Relaxed structures: Ba6AgIn

Hydrostatic pressure was applied to Ba6AgIn. The atoms and the lattice relaxed at each pressure.

Ba6AgIn (P-6m2), unstable to distortion according to a learned potential, relaxed in PBEsol (VASP) (doubtful):
{"group": "P-6m2", "cell": {"a": 8.03, "c": 5.952}, "sites": [["Ag", "1a", 0, 0, 0], ["Ba", "3j", 0.0247, 0.5124, 0], ["Ba", "3k", 0.3124, 0.1562, 0.5], ["In", "1d", "1/3", "2/3", 0.5]]}

Ba6AgIn (P-6m2), at 0.5 GPa, relaxed in PBEsol (VASP) (doubtful):
{"group": "P-6m2", "cell": {"a": 7.934, "c": 5.91}, "sites": [["Ag", "1a", 0, 0, 0], ["Ba", "3j", 0.024, 0.512, 0], ["Ba", "3k", 0.3131, 0.1566, 0.5], ["In", "1d", "1/3", "2/3", 0.5]]}

Ba6AgIn (P-6m2), at 1 GPa, relaxed in PBEsol (VASP) (doubtful):
{"group": "P-6m2", "cell": {"a": 7.863, "c": 5.855}, "sites": [["Ag", "1a", 0, 0, 0], ["Ba", "3j", 0.0234, 0.5117, 0], ["Ba", "3k", 0.3134, 0.1567, 0.5], ["In", "1d", "1/3", "2/3", 0.5]]}

Ba6AgIn (P-6m2), at 1.5 GPa, relaxed in PBEsol (VASP) (doubtful):
{"group": "P-6m2", "cell": {"a": 7.803, "c": 5.802}, "sites": [["Ag", "1a", 0, 0, 0], ["Ba", "3j", 0.0228, 0.5114, 0], ["Ba", "3k", 0.3135, 0.1568, 0.5], ["In", "1d", "1/3", "2/3", 0.5]]}
